BaSr2CaTa2O9 (P-3m1)

This crystal was built from Ba3CaTa2O9 (P-3m1) by replacing 66.7% of the Ba by Sr in an ordered pattern.

We optimised the atoms and lattice with plane-wave r2SCAN in our DFT code, keeping the symmetry. We then ran the hybrid HSE06 (VASP) on the result. For comparison we relaxed it with PBEsol (our DFT code).

Computing times, on virtual CPUs of a shared AMD EPYC server
Method | k-points | One run
r2SCAN (our DFT code) | 5×5×3 | 35 s on 1 CPU
PBEsol (our DFT code) | 5×5×3 | 27 s on 1 CPU
r2SCAN+D3(BJ) (our DFT code) | 5×5×3 | 22 s on 1 CPU
DD-r2SCANH (our DFT code) | 3×3×2 | 70 s on 1 CPU
HSE06 (VASP) | 3×3×2 | not given
One run is the wall time to compute the 15-atom cell from scratch, at fixed geometry with those k-points, plus any analysis of its bands, orbitals and charges, which differs between methods. One run of DD-r2SCANH (our DFT code) leaves out the run for its permittivity.

A machine-learned potential finds that this structure, once disturbed, distorts and gains at least 17 meV per atom.

The crystal is trigonal (P-3m1). Its primitive cell in extended XYZ format, in Å:
15
Lattice="5.0793 2.9326 0 -5.0793 2.9326 0 0 0 7.1671" pbc="T T T"
O 2.54 1.466 0
O -2.54 1.466 0
O 0 2.933 0
O -3.276 2.933 4.883
O 3.276 2.933 2.284
O -0.902 1.562 4.883
O 0.902 4.303 2.284
O -0.902 4.303 4.883
O 0.902 1.562 2.284
Ca 0 0 3.584
Ba 0 0 0
Sr -1.693 2.933 2.409
Sr 1.693 2.933 4.758
Ta -1.693 2.933 5.947
Ta 1.693 2.933 1.22

Ca has 6 O at 2.22 Å; Ta has 6 O at 1.91 to 2.09 Å.

At 0 K, r2SCAN finds it unstable, with imaginary vibration at the zone centre (down to 135i cm⁻¹).

Property | Method and value
Band gap (eV) | r2SCAN gives 3.83, HSE06 gives 4.78, PBEsol gives 3.27
Formation energy (eV/atom) | r2SCAN gives −3.296, PBEsol gives −3.090
Volume per atom (Å³) | r2SCAN gives 14.23, PBEsol gives 14.06
Harmonic-mean electron mass (m_e) | r2SCAN gives 0.644, PBEsol gives 0.601
Mean electronic permittivity | r2SCAN gives 4.08, PBEsol gives 4.48

In r2SCAN the gap is indirect; the valence edge is mainly O p; the conduction edge is mainly Ta d.